Crystal record: SrMgTi2O6 (P4mm)

This crystal was derived from PbTiO3 (P4mm) by replacing 50% of the Pb by Sr in an ordered pattern, then rearranging the Sr and Pb atoms into a pattern of space group P4mm, then replacing Pb by Mg.

Structure relaxed by PBEsol in the program VASP. Also run on that structure: r2SCAN (VASP).

Computing times, on virtual CPUs of a shared server
Method | k-points | One run
PBEsol (VASP) | 4×4×6 | 2.4 min on 1 CPU
r2SCAN (VASP) | 4×4×6 | 15 min on 1 CPU
One run is the wall time to compute the 10-atom cell from scratch, at fixed geometry with those k-points, plus any analysis of its bands, orbitals and charges, which differs between methods.

An atom moved by 0.8 Å as the cell relaxed, so its bonds may not be those that it was built with. A machine-learned potential finds that this structure, once disturbed, distorts and gains at least 44 meV per atom.

{"space_group": "P4mm (No. 99)", "abc_angstrom": [5.427, 5.427, 4.109], "angles": [90, 90, 90], "sites": [["O", "4d", 0.2476, 0.2476, 0.4789], ["O", "2c", 0, 0.5, 0.991], ["Ti", "2c", 0, 0.5, 0.5622], ["Sr", "1b", 0.5, 0.5, 0.0574], ["Mg", "1a", 0, 0, 0.301]]}

Mg has 4 O at 2.04 Å.

At 0 K, PBEsol finds no imaginary vibration at the zone centre.

Property | PBEsol | r2SCAN
Band gap (eV) | 2.16 | 2.67
Formation energy (eV/atom) | −3.053 | n/a
Volume per atom (Å³) | 12.10 | n/a
Mean static permittivity | 24.5 | n/a
Mean electronic permittivity | 5.00 | n/a
Highest TO phonon at Γ (cm⁻¹) | 798 | n/a

In PBEsol the gap is indirect; the valence edge is mainly O p; the conduction edge is mainly Ti d. RPBE in the program Quantum ESPRESSO has no result, as it relaxes the parent to another structure. The machine-learned potential MACE-MPA-0 has no result, as it relaxes the crystal to another structure.